Relaxed structures: LiCdN

In LiCdN, every Cd atom was replaced by Zn or Hg. Each began in the structure of LiCdN, and the atoms and the lattice relaxed within its symmetry.

LiCdN (R3m), relaxed in PBEsol (VASP):
{"group": "R3m", "cell": {"a": 2.953, "c": 33.791}, "sites": [["Cd", "3a", 0, 0, 0.4875], ["Cd", "3a", 0, 0, 0.7412], ["Li", "3a", 0, 0, 0.0003], ["Li", "3a", 0, 0, 0.895], ["N", "3a", 0, 0, 0.2634], ["N", "3a", 0, 0, 0.2986]]}

LiCdN (R3m), relaxed in LDA (SIESTA):
{"group": "R3m", "cell": {"a": 2.895, "c": 33.077}, "sites": [["Cd", "3a", 0, 0, 0.4875], ["Cd", "3a", 0, 0, 0.7412], ["Li", "3a", 0, 0, 0.0007], ["Li", "3a", 0, 0, 0.8946], ["N", "3a", 0, 0, 0.2627], ["N", "3a", 0, 0, 0.2993]]}

LiZnN (R3m), relaxed in PBEsol (VASP):
{"group": "R3m", "cell": {"a": 2.752, "c": 31.924}, "sites": [["Li", "3a", 0, 0, 0.1105], ["Li", "3a", 0, 0, 0.9942], ["N", "3a", 0, 0, 0.7005], ["N", "3a", 0, 0, 0.7375], ["Zn", "3a", 0, 0, 0.2535], ["Zn", "3a", 0, 0, 0.5178]]}

LiZnN (R3m), relaxed in LDA (SIESTA):
{"group": "R3m", "cell": {"a": 2.666, "c": 31.343}, "sites": [["Li", "3a", 0, 0, 0.1113], ["Li", "3a", 0, 0, 0.9933], ["N", "3a", 0, 0, 0.6999], ["N", "3a", 0, 0, 0.7381], ["Zn", "3a", 0, 0, 0.2534], ["Zn", "3a", 0, 0, 0.518]]}

LiHgN (R3m), relaxed in PBEsol (VASP):
{"group": "R3m", "cell": {"a": 3.06, "c": 32.852}, "sites": [["Hg", "3a", 0, 0, 0.2609], ["Hg", "3a", 0, 0, 0.5105], ["Li", "3a", 0, 0, 0.1064], ["Li", "3a", 0, 0, 0.9982], ["N", "3a", 0, 0, 0.7009], ["N", "3a", 0, 0, 0.7371]]}

LiHgN (R3m), relaxed in LDA (SIESTA):
{"group": "R3m", "cell": {"a": 2.941, "c": 31.737}, "sites": [["Hg", "3a", 0, 0, 0.2594], ["Hg", "3a", 0, 0, 0.5118], ["Li", "3a", 0, 0, 0.1081], ["Li", "3a", 0, 0, 0.9966], ["N", "3a", 0, 0, 0.7], ["N", "3a", 0, 0, 0.738]]}

LiHgN (R3m), held on the lattice of LiCdN, relaxed in r2SCAN (VASP):
{"group": "R3m", "cell": {"a": 2.969, "c": 34.0}, "sites": [["Hg", "3a", 0, 0, 0.2625], ["Hg", "3a", 0, 0, 0.5087], ["Li", "3a", 0, 0, 0.0002], ["Li", "3a", 0, 0, 0.1047], ["N", "3a", 0, 0, 0.7015], ["N", "3a", 0, 0, 0.7365]]}

LiHgN (R3m), held on the lattice of LiCdN, relaxed in PBEsol (VASP):
{"group": "R3m", "cell": {"a": 2.951, "c": 33.747}, "sites": [["Hg", "3a", 0, 0, 0.4898], ["Hg", "3a", 0, 0, 0.7388], ["Li", "3a", 0, 0, 0.0011], ["Li", "3a", 0, 0, 0.8943], ["N", "3a", 0, 0, 0.2634], ["N", "3a", 0, 0, 0.2986]]}

LiHgN (R3m), held on the lattice of LiCdN, relaxed in LDA (SIESTA):
{"group": "R3m", "cell": {"a": 2.893, "c": 33.046}, "sites": [["Hg", "3a", 0, 0, 0.2594], ["Hg", "3a", 0, 0, 0.5118], ["Li", "3a", 0, 0, 0.1073], ["Li", "3a", 0, 0, 0.9975], ["N", "3a", 0, 0, 0.7008], ["N", "3a", 0, 0, 0.7373]]}
